Relaxed structures: Bi2SSe2

Sheets with different numbers of (0001) layers were taken from layered Bi2SSe2, stacked as in the bulk. Each sheet stands free in vacuum, and its atoms and in-plane lattice relaxed.

Bi2SSe2 (R3m), relaxed in HSE06+D3 (VASP):
{"group": "R3m", "cell": {"a": 4.092, "c": 29.214}, "sites": [["Bi", "3a", 0, 0, 0.7995], ["Bi", "3a", 0, 0, 0.9994], ["S", "3a", 0, 0, 0.1797], ["Se", "3a", 0, 0, 0.3999], ["Se", "3a", 0, 0, 0.6129]]}

Bi2SSe2 (R3m), relaxed in rVV10 (our DFT code):
{"group": "R3m", "cell": {"a": 4.187, "c": 28.529}, "sites": [["Bi", "3a", 0, 0, 0.8023], ["Bi", "3a", 0, 0, 0.9966], ["S", "3a", 0, 0, 0.1851], ["Se", "3a", 0, 0, 0.4002], ["Se", "3a", 0, 0, 0.6073]]}

A sheet of Bi2SSe2 (R3m), 1 layer, relaxed in HSE06+D3 (VASP):
5
Lattice="4.0861 0 0 -2.043 3.5386 0 0 0 19.9752" pbc="T T F"
Se 2.043 1.18 6.565
Bi 0 0 8.131
Se 0 2.359 10.086
Bi 2.043 1.18 12.045
S 0 0 13.412

A sheet of Bi2SSe2 (R3m), 1 layer, relaxed in rVV10 (our DFT code):
5
Lattice="4.1608 0 0 -2.0804 3.6034 0 0 0 19.9752" pbc="T T F"
Se 2.08 1.201 6.479
Bi 0 0 8.092
Se 0 2.402 10.087
Bi 2.08 1.201 12.089
S 0 0 13.493

A sheet of Bi2SSe2 (R3m), 1 layer, relaxed in r2SCAN+D3(BJ) (our DFT code):
5
Lattice="4.0925 0 0 -2.0462 3.5442 0 0 0 19.9752" pbc="T T F"
Se 2.046 1.181 6.547
Bi 0 0 8.126
Se 0 2.363 10.086
Bi 2.046 1.181 12.05
S 0 0 13.432

A sheet of Bi2SSe2 (R3m), 1 layer, relaxed in r2SCAN+rVV10 (our DFT code):
5
Lattice="4.09 0 0 -2.045 3.5421 0 0 0 19.9752" pbc="T T F"
Se 2.045 1.181 6.545
Bi 0 0 8.126
Se 0 2.361 10.085
Bi 2.045 1.181 12.049
S 0 0 13.434

A sheet of Bi2SSe2 (R3m), 2 layers, relaxed in HSE06+D3 (VASP):
10
Lattice="4.0891 0 0 -2.0446 3.5413 0 0 0 29.4847" pbc="T T F"
Se 2.045 1.18 6.45
Bi 0 0 8.014
Se 0 2.361 9.965
Bi 2.045 1.18 11.917
S 0 0 13.281
Se 0 2.361 16.206
Bi 2.045 1.18 17.767
Se 0 0 19.716
Bi 0 2.361 21.674
S 2.045 1.18 23.038

A sheet of Bi2SSe2 (R3m), 2 layers, relaxed in rVV10 (our DFT code):
10
Lattice="4.1732 0 0 -2.0866 3.6141 0 0 0 29.4847" pbc="T T F"
Se 2.087 1.205 6.469
Bi 0 0 8.074
Se 0 2.409 10.066
Bi 2.087 1.205 12.054
S 0 0 13.465
Se 0 2.409 16.02
Bi 2.087 1.205 17.633
Se 0 0 19.617
Bi 0 2.409 21.617
S 2.087 1.205 23.012

A sheet of Bi2SSe2 (R3m), 2 layers, relaxed in r2SCAN+D3(BJ) (our DFT code):
10
Lattice="4.0972 0 0 -2.0486 3.5483 0 0 0 29.4847" pbc="T T F"
Se 2.049 1.183 6.49
Bi 0 0 8.065
Se 0 2.366 10.023
Bi 2.049 1.183 11.98
S 0 0 13.36
Se 0 2.366 16.128
Bi 2.049 1.183 17.705
Se 0 0 19.658
Bi 0 2.366 21.62
S 2.049 1.183 22.999

A sheet of Bi2SSe2 (R3m), 2 layers, relaxed in r2SCAN+rVV10 (our DFT code):
10
Lattice="4.0968 0 0 -2.0484 3.5479 0 0 0 29.4847" pbc="T T F"
Se 2.048 1.183 6.485
Bi 0 0 8.061
Se 0 2.365 10.019
Bi 2.048 1.183 11.977
S 0 0 13.363
Se 0 2.365 16.126
Bi 2.048 1.183 17.707
Se 0 0 19.661
Bi 0 2.365 21.623
S 2.048 1.183 23.004

A sheet of Bi2SSe2 (R3m), 3 layers, relaxed in HSE06+D3 (VASP):
15
Lattice="4.0898 0 0 -2.0449 3.5419 0 0 0 38.9941" pbc="T T F"
Se 2.045 1.181 6.294
Bi 0 0 7.858
Se 0 2.361 9.811
Bi 2.045 1.181 11.76
S 0 0 13.126
Se 0 2.361 16.09
Bi 2.045 1.181 17.651
Se 0 0 19.599
Bi 0 2.361 21.546
S 2.045 1.181 22.911
Se 0 0 25.87
Bi 0 2.361 27.432
Se 2.045 1.181 29.38
Bi 0 0 31.335
S 0 2.361 32.7

A sheet of Bi2SSe2 (R3m), 3 layers, relaxed in rVV10 (our DFT code):
15
Lattice="4.178 0 0 -2.089 3.6182 0 0 0 38.9941" pbc="T T F"
Se 2.089 1.206 6.464
Bi 0 0 8.066
Se 0 2.412 10.057
Bi 2.089 1.206 12.042
S 0 0 13.452
Se 0 2.412 16.002
Bi 2.089 1.206 17.611
Se 0 0 19.597
Bi 0 2.412 21.585
S 2.089 1.206 22.991
Se 0 0 25.543
Bi 0 2.412 27.154
Se 2.089 1.206 29.137
Bi 0 0 31.135
S 0 2.412 32.526

A sheet of Bi2SSe2 (R3m), 3 layers, relaxed in r2SCAN+D3(BJ) (our DFT code):
15
Lattice="4.1004 0 0 -2.0502 3.551 0 0 0 38.9941" pbc="T T F"
Se 2.05 1.184 6.472
Bi 0 0 8.045
Se 0 2.367 10.002
Bi 2.05 1.184 11.954
S 0 0 13.333
Se 0 2.367 16.074
Bi 2.05 1.184 17.646
Se 0 0 19.596
Bi 0 2.367 21.548
S 2.05 1.184 22.924
Se 0 0 25.665
Bi 0 2.367 27.239
Se 2.05 1.184 29.189
Bi 0 0 31.15
S 0 2.367 32.525

A sheet of Bi2SSe2 (R3m), 3 layers, relaxed in r2SCAN+rVV10 (our DFT code):
15
Lattice="4.0992 0 0 -2.0496 3.55 0 0 0 38.9941" pbc="T T F"
Se 2.05 1.183 6.431
Bi 0 0 8.006
Se 0 2.367 9.962
Bi 2.05 1.183 11.919
S 0 0 13.303
Se 0 2.367 16.063
Bi 2.05 1.183 17.642
Se 0 0 19.595
Bi 0 2.367 21.552
S 2.05 1.183 22.935
Se 0 0 25.696
Bi 0 2.367 27.275
Se 2.05 1.183 29.228
Bi 0 0 31.189
S 0 2.367 32.567
